Orthorhombic Mg5Zn3Si2Ge2 from first principles

This crystal was modelled from Mg4SiGe (P4/mmm; itself made from Mg2Si by substitution) by replacing 37.5% of the Mg by Zn in an ordered pattern.

Method
The DFT code relaxed the cell in LDA, with the DFT code's soft PAW datasets, plane waves to 420 eV, Gaussian smearing of 0.1 eV. A copy was also relaxed with the machine-learned potential PET-OMat-S.

Computing times, on virtual CPUs of a shared Intel Xeon (Granite Rapids) server
Method | k-points | One run
LDA | 6×6×6 | 2.8 min on 1 CPU
PET-OMat-S | n/a | under 1 s on 1 CPU
One run is the wall time to compute the 12-atom cell from scratch, at fixed geometry with those k-points, plus any analysis of its bands, orbitals and charges, which differs between methods.

The density of states is a broadened average over interpolated bands, and can be 20% or more from the value at the Fermi level itself.

Structure
The crystal is orthorhombic, Fmm2 (No. 42), with a = 8.578 Å, b = 8.613 Å, c = 12.161 Å. Its sites are Mg 4a (0, 0, 0.1265), 4a (0, 0, 0.6251), 4a (0, 0, 0.8764), 8b (1/4, 1/4, 0.3741); Zn 4a (0, 0, 0.3790), 8b (1/4, 1/4, 0.1215); Si 8c (0, 0.255, 0.0022); Ge 8d (0.246, 0, 0.2486).

Stability
At 0 K, LDA finds no imaginary vibration at the zone centre. Its LDA energy of mixing from Mg4SiGe and Zn4SiGe in the P4/mmm structure is +9 meV/atom.

Properties
Formation energy (eV/atom): LDA gives −0.100, PET-OMat-S gives −0.097
Volume per atom (Å³): LDA gives 18.72, PET-OMat-S gives 20.07
Bulk modulus (GPa): LDA gives 65, PET-OMat-S gives 61
Density of states within 0.4 eV of E_F (states/eV per atom): LDA gives 0.13
Shear modulus (GPa): LDA gives 36, PET-OMat-S gives 34

It has no band gap in LDA.